Relaxed structures: GaAlNAs

Films of GaAlNAs with (11-20) faces were cut to different thicknesses. Each has the bulk's composition, and bare surfaces. Indices refer to the conventional cell of the ordered crystal (P3m1). The in-plane lattice was held at the bulk's, and all atoms relaxed.

The (11-20) surface of GaAlNAs (P3m1), 3.6 Å film, relaxed in PBEsol (VASP):
8
Lattice="5.9897 0 0 0 6.1756 0 0 0 14.7827" pbc="T T F"
As 5.152 2.831 5.939
Ga 3.039 2.83 7.059
Al 0.286 1.287 7.391
N 2.086 1.286 7.391
Al 0.286 4.374 7.392
N 2.086 4.374 7.392
Ga 3.039 5.918 7.724
As 5.152 5.919 8.844

The (11-20) surface of GaAlNAs (P3m1), 5.3 Å film, relaxed in PBEsol (VASP):
12
Lattice="5.9897 0 0 0 6.1756 0 0 0 16.5655" pbc="T T F"
As 5.239 3.305 6.014
Al 0.31 1.259 6.659
N 2.111 1.132 6.799
Ga 3.048 2.757 6.896
Al 0.276 3.907 8.283
N 2.201 4.059 8.283
Ga 2.655 6.115 8.283
As 5.146 6.068 8.283
Ga 3.048 2.757 9.669
N 2.111 1.132 9.767
Al 0.31 1.259 9.907
As 5.239 3.305 10.551

The (11-20) surface of GaAlNAs (P3m1), 7.1 Å film, relaxed in PBEsol (VASP):
16
Lattice="5.9897 0 0 0 6.1756 0 0 0 18.3482" pbc="T T F"
As 5.224 3.219 5.852
Al 0.31 1.314 6.806
N 2.096 1.239 7.095
Ga 3.145 2.814 7.059
Al 0.298 3.97 8.003
N 2.193 4.098 8.217
Ga 2.683 6.097 8.346
As 5.178 6.068 8.36
Ga 2.683 3.009 10.002
As 5.178 2.98 9.988
N 2.193 1.01 10.131
Al 0.298 0.882 10.345
N 2.096 4.327 11.254
Ga 3.145 5.902 11.289
Al 0.31 4.402 11.542
As 5.224 0.132 12.496
